Crystal record: W2SiGe (Cmmm)

W2SiGe was built from Ti2SiGe (Cmmm; itself made from TiSi by substitution) by replacing Ti by W.

We optimised the atoms and lattice with plane-wave r2SCAN in our DFT code, keeping the symmetry. We then ran the hybrid HSE06 (our DFT code) and RPA@r2SCAN (VASP) on the result. For comparison we relaxed it with PBEsol (our DFT code).

Computing times, on virtual CPUs of a shared AMD EPYC server
Method | k-points | One run
r2SCAN (our DFT code) | 13×13×5 | 30 s on 1 CPU
r2SCAN (VASP) | 13×13×5 | not given
PBEsol (our DFT code) | 13×13×5 | 25 s on 1 CPU
rSCAN (VASP) | 13×13×5 | not given
r2SCAN-L (VASP) | 13×13×5 | not given
HSE06 (our DFT code) | 11×11×4 | 72 s on 2 CPUs
HSE12 (our DFT code) | 11×11×4 | 68 s on 2 CPUs
RPA@r2SCAN (VASP) | n/a | not given
One run is the wall time to compute the 4-atom cell from scratch, at fixed geometry with those k-points, plus any analysis of its bands, orbitals and charges, which differs between methods. The RPA's time for a cell covers about twenty starts of its program, on the primitive cell and several k-meshes, which count as one run.

A machine-learned potential finds that this structure, once disturbed, distorts and gains at least 235 meV per atom. The RPA's numerical error is about 5 meV per atom in a crystal with a clear gap and 15 in one without, or at times three times that, so it doesn't resolve smaller differences. The Fermi velocity is from interpolated bands, which at times puts it 10 to 20% too low. HSE06 tends to make a metal's bands too wide and its moments too large, so a GGA is often nearer to measurement. The density of states is a broadened average over interpolated bands, and can be 20% or more from the value at the Fermi level itself.

Formation energy (eV/atom): r2SCAN gives 0.412, PBEsol gives 0.266, RPA@r2SCAN gives 0.380
Volume per atom (Å³): r2SCAN gives 14.91, PBEsol gives 14.81
Density of states at E_F (states/eV per atom): r2SCAN gives 0.62, HSE06 gives 0.54, PBEsol gives 0.67
Highest phonon at Γ (cm⁻¹): PBEsol gives 391
Mean Fermi velocity (10⁵ m/s): r2SCAN gives 6.9, HSE06 gives 8.0, PBEsol gives 6.6

It has no band gap in r2SCAN, and the states at the Fermi level are mainly W d. It has none in HSE06 or HSE12 either. The machine-learned potential SevenNet-l3i5 has no result, as it relaxes the crystal to another structure.

At 0 K, PBEsol finds it unstable, with imaginary vibration at the zone centre (down to 147i cm⁻¹). In r2SCAN it is unstable against its elements.

Orthorhombic, Cmmm (No. 65), with a = 3.246 Å, b = 4.595 Å, c = 7.996 Å
Si 2a (0, 0, 0)
W 4l (0, 1/2, 0.242)
Ge 2d (0, 0, 1/2)